Relaxed structures: InSb

The outermost plane of Sb on both faces of a (010) film of InSb was replaced by P, As or Bi. The film has 6 atoms in its cell. They relaxed, at the in-plane lattice that an earlier step gave it.

A (010) film of InSb, about 9 Å thick, relaxed in LDA (VASP):
6
Lattice="3.111 0 0 0 5.8141 0 0 0 18.8347" pbc="T T F"
Sb 2.767 0 6.478
In 2.514 2.907 6.657
In 0.115 0 9.417
Sb 1.061 2.907 9.417
In 2.514 2.907 12.177
Sb 2.767 0 12.357

A (010) film of InSb, about 9 Å thick, with P for the outermost Sb, relaxed in LDA (VASP):
6
Lattice="3.111 0 0 0 5.8141 0 0 0 18.9944" pbc="T T F"
In 2.477 2.907 6.818
P 2.473 0 7.262
In 0.914 0 9.497
Sb 0.923 2.907 9.497
P 2.473 0 11.733
In 2.477 2.907 12.176

A (010) film of InSb, about 9 Å thick, with As for the outermost Sb, relaxed in LDA (VASP):
6
Lattice="3.111 0 0 0 5.8141 0 0 0 18.9944" pbc="T T F"
In 2.624 2.907 6.771
As 2.644 0 6.87
In 0.152 0 9.497
Sb 1.051 2.907 9.497
As 2.644 0 12.124
In 2.624 2.907 12.223

A (010) film of InSb, about 9 Å thick, with Bi for the outermost Sb, relaxed in LDA (VASP):
6
Lattice="3.111 0 0 0 5.8141 0 0 0 18.9944" pbc="T T F"
Bi 3.018 0 6.436
In 2.199 2.907 6.705
In 0.219 0 9.497
Sb 1.084 2.907 9.497
In 2.199 2.907 12.29
Bi 3.018 0 12.558
